Relaxed structures: B6N5P

Biaxial strain was applied to B6N5P in the (001) plane. Positive strain is tensile. Indices refer to the conventional cell of the ordered crystal (Cm). The atoms and the rest of the lattice relaxed, so that the only stress is the imposed one.

B6N5P (Cm), relaxed in rev-vdW-DF2 (VASP):
{"group": "Cm", "cell": {"a": 13.145, "b": 2.575, "c": 9.057, "beta": 121.42}, "sites": [["B", "2a", 0.0021, 0, 0.9953], ["B", "2a", 0.1135, 0.5, 0.4767], ["B", "2a", 0.1842, 0.5, 0.08], ["B", "2a", 0.2804, 0, 0.4786], ["B", "2a", 0.3233, 0, 0.0301], ["B", "2a", 0.4482, 0.5, 0.4811], ["N", "2a", 0.059, 0, 0.4791], ["N", "2a", 0.1274, 0, 0.0697], ["N", "2a", 0.2236, 0.5, 0.4737], ["N", "2a", 0.2895, 0.5, 0.0683], ["N", "2a", 0.3932, 0, 0.4816], ["P", "2a", 0.389, 0, 0.8858]]}

B6N5P (Cm), -4.5% biaxial strain in the (001) plane, other dimensions held, relaxed in rev-vdW-DF2 (VASP):
{"group": "Cm", "cell": {"a": 12.554, "b": 2.46, "c": 8.945, "beta": 120.24}, "sites": [["B", "2a", 0.1398, 0.5, 0.4533], ["B", "2a", 0.156, 0.5, 0.0968], ["B", "2a", 0.2965, 0, 0.0328], ["B", "2a", 0.3164, 0, 0.4798], ["B", "2a", 0.4636, 0.5, 0.0045], ["B", "2a", 0.4872, 0.5, 0.4915], ["N", "2a", 0.0857, 0, 0.458], ["N", "2a", 0.0925, 0, 0.0806], ["N", "2a", 0.2539, 0.5, 0.4575], ["N", "2a", 0.265, 0.5, 0.0834], ["N", "2a", 0.4373, 0, 0.5068], ["P", "2a", 0.3395, 0, 0.8549]]}
